Relaxed structures: YPdAl

In YPdAl, one Pd atom in 9 (9-fold site) was replaced by Li, Co or Zn. All runs used one cell of 27 atoms, in which the atoms and the lattice relaxed.

YPdAl (P31m), relaxed in PBEsol (Quantum ESPRESSO):
{"group": "P31m", "cell": {"a": 7.066, "c": 4.025}, "sites": [["Al", "3c", 0, 0.7613, 0.9999], ["Pd", "1a", 0, 0, 0.5], ["Pd", "2b", "1/3", "2/3", 0.0002], ["Y", "3c", 0, 0.4159, 0.5]]}

Li substituting for Pd (9-fold site) in YPdAl (P31m), 1 in 9, relaxed in PBEsol (Quantum ESPRESSO):
{"group": "R3", "cell": {"a": 12.173, "c": 12.294}, "sites": [["Al", "9b", 0.0756, 0.5858, 0.3326], ["Al", "9b", 0.0772, 0.5875, 0.6671], ["Al", "9b", 0.0787, 0.8245, 0.3337], ["Li", "3a", 0, 0, 0.9995], ["Pd", "3a", 0, 0, 0.333], ["Pd", "3a", 0, 0, 0.6676], ["Pd", "9b", 0.0009, 0.6672, 0.1667], ["Pd", "9b", 0.0037, 0.3366, 0.6666], ["Y", "9b", 0.1923, 0.4687, 0.4941], ["Y", "9b", 0.1924, 0.4697, 0.8386], ["Y", "9b", 0.1938, 0.056, 0.5005]]}

Co substituting for Pd (9-fold site) in YPdAl (P31m), 1 in 9, relaxed in PBEsol (Quantum ESPRESSO):
{"group": "R3", "cell": {"a": 12.16, "c": 12.077}, "sites": [["Al", "9b", 0.0769, 0.8278, 0.9996], ["Al", "9b", 0.0784, 0.8264, 0.6674], ["Al", "9b", 0.0792, 0.8253, 0.3329], ["Co", "3a", 0, 0, 0.0002], ["Pd", "3a", 0, 0, 0.3329], ["Pd", "3a", 0, 0, 0.6669], ["Pd", "9b", 0.0003, 0.6663, 0.1666], ["Pd", "9b", 0.0004, 0.3349, 0.0001], ["Y", "9b", 0.1904, 0.0541, 0.839], ["Y", "9b", 0.1909, 0.0555, 0.1616], ["Y", "9b", 0.1942, 0.472, 0.1662]]}

Zn substituting for Pd (9-fold site) in YPdAl (P31m), 1 in 9, relaxed in PBEsol (Quantum ESPRESSO):
{"group": "R3", "cell": {"a": 12.146, "c": 12.279}, "sites": [["Al", "9b", 0.0757, 0.5858, 0.6651], ["Al", "9b", 0.0781, 0.8257, 0.3338], ["Al", "9b", 0.0782, 0.5876, 0.3344], ["Pd", "3a", 0, 0, 0.6693], ["Pd", "3a", 0, 0, 0.9974], ["Pd", "9b", 0.0017, 0.6679, 0.1667], ["Pd", "9b", 0.0029, 0.3358, 0], ["Y", "9b", 0.1939, 0.4719, 0.1714], ["Y", "9b", 0.194, 0.4722, 0.8287], ["Y", "9b", 0.1944, 0.4711, 0.4999], ["Zn", "3a", 0, 0, 0.3333]]}
